Relaxed structures: MgPb2Sn2Se5

Films of MgPb2Sn2Se5 were cut with (010) or (100) faces. Each has the bulk's composition, and bare surfaces. Indices refer to the conventional cell of the ordered crystal (Imm2). The in-plane lattice was held at the bulk's, and all atoms relaxed.

The (010) surface of MgPb2Sn2Se5 (Imm2), 12.0 Å film, relaxed in HSE06:
40
Lattice="21.2719 0 0 0 4.1956 0 0 0 21.9629" pbc="T T F"
Pb 14.758 2.098 6.032
Se 12.724 0 6.078
Se 17.266 0 6.186
Sn 10.559 2.098 6.186
Sn 19.225 2.098 6.339
Se 8.445 0 6.623
Pb 6.207 2.098 6.766
Se 0.417 0 7.005
Se 3.938 0 7.001
Mg 2.108 2.098 7.418
Mg 12.737 0 8.766
Se 10.94 2.098 8.825
Se 14.631 2.098 8.84
Pb 16.93 0 9.016
Se 19.115 2.098 9.057
Sn 8.669 0 9.337
Se 6.611 2.098 9.547
Sn 21.164 0 9.625
Pb 4.195 0 9.847
Se 2.08 2.098 10.103
Se 12.716 0 11.86
Pb 14.83 2.098 12.116
Sn 10.528 2.098 12.338
Se 17.247 0 12.416
Sn 19.305 2.098 12.626
Se 8.479 0 12.905
Pb 6.294 2.098 12.947
Se 0.304 0 13.138
Se 3.995 0 13.123
Mg 2.101 2.098 13.197
Mg 12.744 0 14.545
Se 11.053 2.098 14.958
Se 14.574 2.098 14.962
Pb 16.843 0 15.197
Se 19.081 2.098 15.34
Sn 8.589 0 15.624
Sn 21.195 0 15.777
Se 6.63 2.098 15.776
Pb 4.122 0 15.931
Se 2.089 2.098 15.885

The (010) surface of MgPb2Sn2Se5 (Imm2), 12.0 Å film, relaxed in PBEsol:
40
Lattice="21.0006 0 0 0 4.168 0 0 0 21.9629" pbc="T T F"
Pb 14.685 2.084 6.241
Se 12.561 0 6.302
Se 16.993 0 6.301
Sn 10.508 2.084 6.294
Se 8.321 0 6.596
Sn 19.011 2.084 6.551
Pb 6.163 2.084 6.743
Se 3.844 0 6.902
Se 0.327 0 6.995
Mg 2.086 2.084 7.359
Mg 12.585 0 8.986
Se 10.721 2.084 8.985
Se 14.44 2.084 9.047
Pb 16.723 0 9.171
Sn 8.547 0 9.334
Se 18.862 2.084 9.282
Se 6.449 2.084 9.562
Sn 20.957 0 9.691
Pb 4.197 0 9.753
Se 2.028 2.084 10.063
Se 12.528 0 11.9
Pb 14.697 2.084 12.21
Sn 10.457 2.084 12.272
Se 16.949 0 12.401
Sn 19.047 2.084 12.629
Se 8.362 0 12.68
Pb 6.222 2.084 12.792
Se 3.939 0 12.915
Se 0.221 0 12.978
Mg 2.085 2.084 12.977
Mg 12.586 0 14.604
Se 10.827 2.084 14.968
Se 14.345 2.084 15.061
Pb 16.663 0 15.22
Sn 8.51 0 15.412
Se 18.821 2.084 15.367
Sn 0.008 0 15.669
Pb 4.185 0 15.722
Se 2.06 2.084 15.66
Se 6.493 2.084 15.662

The (010) surface of MgPb2Sn2Se5 (Imm2), 12.0 Å film, relaxed in r2SCAN:
40
Lattice="21.3115 0 0 0 4.1968 0 0 0 21.9629" pbc="T T F"
Pb 14.769 2.098 6.002
Se 12.749 0 6.09
Se 17.3 0 6.186
Sn 10.561 2.098 6.167
Sn 19.249 2.098 6.3
Se 8.471 0 6.634
Pb 6.214 2.098 6.768
Se 0.433 0 7.011
Se 3.956 0 7.02
Mg 2.116 2.098 7.431
Mg 12.754 0 8.788
Se 10.965 2.098 8.806
Se 14.668 2.098 8.822
Pb 16.946 0 9.024
Se 19.156 2.098 9.026
Sn 8.698 0 9.354
Sn 21.17 0 9.618
Se 6.643 2.098 9.553
Pb 4.204 0 9.879
Se 2.092 2.098 10.126
Se 12.748 0 11.836
Pb 14.859 2.098 12.084
Sn 10.514 2.098 12.344
Se 17.299 0 12.41
Sn 19.354 2.098 12.609
Se 8.501 0 12.937
Pb 6.291 2.098 12.938
Se 4.013 0 13.141
Se 0.309 0 13.157
Mg 2.098 2.098 13.175
Mg 12.772 0 14.532
Se 14.612 2.098 14.943
Se 11.089 2.098 14.952
Pb 16.87 0 15.194
Se 19.127 2.098 15.329
Sn 8.593 0 15.663
Sn 21.217 0 15.796
Se 6.645 2.098 15.777
Se 2.093 2.098 15.873
Pb 4.114 0 15.961

The (100) surface of MgPb2Sn2Se5 (Imm2), 8.3 Å film, relaxed in HSE06:
40
Lattice="6.0384 0 0 0 21.2719 0 0 0 19.2486" pbc="T T F"
Se 0 6.452 6.34
Se 0 2.085 6.421
Pb 3.019 6.386 6.387
Pb 3.019 14.816 6.44
Se 0 19.22 6.355
Sn 3.019 19.196 6.478
Se 0 10.678 6.565
Sn 3.019 10.68 6.575
Se 0 14.756 6.557
Mg 3.019 2.103 6.988
Mg 0 12.725 8.11
Sn 0 8.491 8.225
Se 3.019 17.069 8.235
Sn 0 21.262 8.219
Se 3.019 4.227 8.341
Pb 0 4.264 8.282
Se 3.019 8.515 8.285
Pb 0 17.057 8.276
Se 3.019 0.004 8.361
Se 3.019 12.735 8.414
Se 0 2.099 10.834
Se 0 10.64 10.888
Se 0 14.863 10.908
Se 0 6.433 11.013
Pb 3.019 6.421 10.972
Sn 3.019 10.626 11.03
Pb 3.019 14.9 10.966
Sn 3.019 19.127 11.023
Se 0 19.151 10.964
Mg 3.019 2.089 11.139
Mg 0 12.739 12.261
Sn 0 0.044 12.673
Se 3.019 0.042 12.684
Se 3.019 4.12 12.691
Pb 0 4.18 12.809
Sn 0 8.56 12.77
Se 3.019 12.721 12.827
Se 3.019 8.584 12.894
Pb 0 17.022 12.862
Se 3.019 17.088 12.909

The (100) surface of MgPb2Sn2Se5 (Imm2), 8.3 Å film, relaxed in PBEsol:
40
Lattice="5.9748 0 0 0 21.0006 0 0 0 19.2486" pbc="T T F"
Se 0 2.064 6.43
Se 0 6.375 6.365
Se 0 18.98 6.377
Pb 2.987 6.311 6.511
Se 0 10.591 6.644
Se 0 14.499 6.616
Pb 2.987 14.602 6.566
Sn 2.987 18.944 6.579
Sn 2.987 10.559 6.695
Mg 2.987 2.081 6.985
Sn 0 0.003 8.275
Pb 0 4.217 8.321
Sn 0 8.389 8.285
Mg 0 12.563 8.347
Pb 0 16.82 8.291
Se 2.987 8.409 8.438
Se 2.987 16.855 8.375
Se 2.987 0.043 8.476
Se 2.987 4.134 8.467
Se 2.987 12.567 8.574
Se 0 2.067 10.675
Se 0 10.543 10.773
Se 0 14.634 10.782
Se 0 18.909 10.811
Mg 2.987 2.063 10.902
Se 0 6.355 10.873
Pb 2.987 14.717 10.928
Pb 2.987 6.319 10.958
Sn 2.987 10.504 10.974
Sn 2.987 18.89 10.963
Mg 0 12.581 12.264
Sn 0 0.059 12.554
Se 2.987 0.09 12.604
Se 2.987 3.999 12.633
Pb 0 4.102 12.683
Sn 0 8.444 12.669
Pb 0 16.811 12.738
Se 2.987 12.564 12.819
Se 2.987 8.48 12.871
Se 2.987 16.875 12.883

The (100) surface of MgPb2Sn2Se5 (Imm2), 8.3 Å film, relaxed in r2SCAN:
40
Lattice="6.0416 0 0 0 21.3115 0 0 0 19.2486" pbc="T T F"
Se 0 6.469 6.35
Se 0 2.096 6.414
Pb 3.021 6.394 6.392
Pb 3.021 14.832 6.437
Se 0 19.249 6.357
Sn 3.021 19.224 6.471
Se 0 10.713 6.609
Sn 3.021 10.712 6.58
Se 0 14.771 6.596
Mg 3.021 2.11 6.961
Sn 0 8.508 8.24
Mg 0 12.755 8.179
Se 3.021 17.095 8.228
Sn 0 21.301 8.209
Se 3.021 0.015 8.346
Pb 0 4.277 8.295
Se 3.021 8.534 8.282
Pb 0 17.087 8.295
Se 3.021 4.215 8.353
Se 3.021 12.76 8.433
Se 0 2.104 10.816
Se 0 10.67 10.903
Se 0 14.871 10.896
Se 0 6.439 11.021
Pb 3.021 6.431 10.954
Sn 3.021 10.645 11.039
Pb 3.021 14.932 10.954
Se 0 19.19 10.966
Sn 3.021 19.164 11.009
Mg 3.021 2.099 11.07
Mg 0 12.766 12.287
Se 3.021 0.057 12.64
Sn 0 0.056 12.668
Se 3.021 4.115 12.653
Pb 0 4.176 12.812
Sn 0 8.569 12.778
Se 3.021 12.751 12.834
Se 3.021 8.593 12.891
Pb 0 17.049 12.857
Se 3.021 17.124 12.899
